Relaxed structures: Ta3N5

Biaxial strain was applied to Ta3N5 in the (001) plane. Positive strain is tensile. The atoms and the rest of the lattice relaxed, so that the only stress is the imposed one.

Ta3N5 (Cmcm), -1% biaxial strain in the (001) plane, relaxed in PBEsol (VASP):
{"group": "Cmcm", "cell": {"a": 3.845, "b": 10.121, "c": 10.326}, "sites": [["N", "4c", 0, 0.2338, 0.75], ["N", "8f", 0, 0.0472, 0.12], ["N", "8f", 0, 0.3084, 0.0737], ["Ta", "4c", 0, 0.1985, 0.25], ["Ta", "8f", 0, 0.1341, 0.5588]]}

Ta3N5 (Cmcm), -2% biaxial strain in the (001) plane, relaxed in PBEsol (VASP):
{"group": "Cmcm", "cell": {"a": 3.806, "b": 10.018, "c": 10.415}, "sites": [["N", "4c", 0, 0.2314, 0.75], ["N", "8f", 0, 0.0475, 0.1199], ["N", "8f", 0, 0.3078, 0.0743], ["Ta", "4c", 0, 0.1982, 0.25], ["Ta", "8f", 0, 0.1343, 0.5584]]}

Ta3N5 (Cmcm), -3% biaxial strain in the (001) plane, relaxed in PBEsol (VASP):
{"group": "Cmcm", "cell": {"a": 3.767, "b": 9.916, "c": 10.512}, "sites": [["N", "4c", 0, 0.2288, 0.25], ["N", "8f", 0, 0.0478, 0.6198], ["N", "8f", 0, 0.3071, 0.575], ["Ta", "4c", 0, 0.1979, 0.75], ["Ta", "8f", 0, 0.1345, 0.0581]]}

Ta3N5 (Cmcm), -3% biaxial strain in the (001) plane, other dimensions held, relaxed in PBEsol (VASP):
{"group": "Cmcm", "cell": {"a": 3.767, "b": 9.916, "c": 10.243}, "sites": [["N", "4c", 0, 0.2298, 0.25], ["N", "8f", 0, 0.0475, 0.6215], ["N", "8f", 0, 0.3088, 0.5733], ["Ta", "4c", 0, 0.1997, 0.75], ["Ta", "8f", 0, 0.1341, 0.0585]]}
